Relaxed structures: BeF2

Films of BeF2 with (0001) faces were cut to different thicknesses. Each has the bulk's composition, and bare surfaces. The in-plane lattice was held at the bulk's, and all atoms relaxed.

The (0001) surface of BeF2 (P3121), 5.3 Å film, relaxed in r2SCAN (VASP) (doubtful):
9
Lattice="4.6698 0 0 -2.3349 4.0441 0 0 0 17.8577" pbc="T T F"
F 1.192 1.166 6.821
Be 1.863 0.152 7.52
F -0.989 2.823 7.821
F 3.149 0.41 8.307
Be -1.001 1.734 8.929
F 0.405 1.522 9.55
F 2.72 2.268 10.037
Be 1.272 2.507 10.338
F 0.729 3.595 11.037

The (0001) surface of BeF2 (P3121), 5.3 Å film, relaxed in PBE (GPAW):
9
Lattice="4.8426 0 0 -2.4213 4.1938 0 0 0 17.8577" pbc="T T F"
F 1.278 1.148 6.704
Be 1.973 0.167 7.475
F -0.973 2.965 7.828
F 3.267 0.494 8.275
Be -1.061 1.837 8.929
F 0.36 1.611 9.583
F 2.762 2.325 10.03
Be 1.291 2.569 10.383
F 0.788 3.661 11.154

The (0001) surface of BeF2 (P3121), 7.0 Å film, relaxed in PBE (GPAW):
12
Lattice="4.8426 0 0 -2.4213 4.1938 0 0 0 19.62" pbc="T T F"
F 1.284 1.303 6.645
Be 1.985 0.352 7.444
F -0.958 3.161 7.848
F 3.268 0.692 8.252
Be -1.017 2.01 8.91
F 0.399 1.737 9.555
F 2.82 2.457 10.065
Be 1.404 2.184 10.71
F 0.846 3.502 11.368
F 1.463 1.033 11.772
Be -0.436 3.842 12.176
F -1.137 2.891 12.975

The (0001) surface of BeF2 (P3121), 8.8 Å film, relaxed in r2SCAN (VASP) (doubtful):
15
Lattice="4.6698 0 0 -2.3349 4.0441 0 0 0 21.3823" pbc="T T F"
F 1.044 1.313 6.803
Be 1.719 0.337 7.548
F -1.136 3.019 7.91
F 3.005 0.598 8.33
Be -1.084 1.888 8.951
F 0.335 1.617 9.531
F 2.678 2.317 10.161
Be 1.238 2.144 10.691
F 0.668 3.478 11.221
F 1.233 1.099 11.851
Be 2.177 0.006 12.431
F -0.984 2.902 13.053
F 3.183 0.525 13.472
Be -0.568 1.657 13.834
F 0.615 1.561 14.58

The (0001) surface of BeF2 (P3121), 8.8 Å film, relaxed in PBE (GPAW):
15
Lattice="4.8426 0 0 -2.4213 4.1938 0 0 0 21.3823" pbc="T T F"
F 1.143 1.281 6.663
Be 1.854 0.327 7.45
F -1.088 3.136 7.855
F 3.148 0.663 8.238
Be 3.695 1.979 8.909
F 0.263 1.699 9.565
F 2.692 2.404 10.069
Be 1.263 2.188 10.691
F 0.736 3.533 11.313
F 1.339 1.077 11.817
Be -0.134 4.19 12.473
F -0.999 3.058 13.144
F 3.259 0.626 13.528
Be -0.644 1.769 13.932
F 0.538 1.631 14.72

The (0001) surface of BeF2 (P3121), 10.6 Å film, relaxed in r2SCAN (VASP) (doubtful):
18
Lattice="4.6698 0 0 -2.3349 4.0441 0 0 0 23.1446" pbc="T T F"
F 1.139 1.249 6.822
Be 1.813 0.27 7.563
F -1.042 2.951 7.919
F 3.096 0.531 8.351
Be -0.998 1.826 8.968
F 0.415 1.562 9.56
F 2.755 2.263 10.166
Be 1.326 2.077 10.718
F 0.774 3.412 11.271
F 1.328 1.036 11.874
Be -0.127 3.935 12.427
F -1.003 2.789 12.979
F 3.11 0.421 13.585
Be 3.588 1.778 14.176
F 0.327 1.629 14.794
F 2.635 2.378 15.226
Be 1.195 2.609 15.581
F 0.684 3.682 16.323

The (0001) surface of BeF2 (P3121), 10.6 Å film, relaxed in PBE (GPAW):
18
Lattice="4.8426 0 0 -2.4213 4.1938 0 0 0 23.1446" pbc="T T F"
F 1.209 1.222 6.673
Be 1.923 0.265 7.454
F -1.014 3.072 7.855
F 3.219 0.601 8.24
Be -1.078 1.918 8.911
F 0.33 1.638 9.572
F 2.758 2.349 10.063
Be 1.334 2.128 10.693
F 0.818 3.475 11.321
F 1.424 1.029 11.823
Be -0.088 4.103 12.452
F -0.992 2.98 13.082
F 3.259 0.533 13.572
Be 3.721 1.892 14.234
F 0.291 1.707 14.904
F 2.689 2.415 15.29
Be 1.23 2.661 15.69
F 0.759 3.758 16.471
